Relaxed structures: VMnN

In VMnN, every V atom was replaced by Ti, Nb or Mo. Each began in the structure of VMnN, and the atoms and the lattice relaxed within its symmetry.

NbMnN (I-4m2), held on the lattice of VMnN, spin-polarized, relaxed in PBE (VASP):
{"group": "I-4m2", "cell": {"a": 3.994, "c": 7.621}, "sites": [["Mn", "4f", 0, 0.5, 0.0144], ["N", "2b", 0, 0, 0.5], ["N", "2d", 0, 0.5, 0.75], ["Nb", "4e", 0, 0, 0.2275]]}
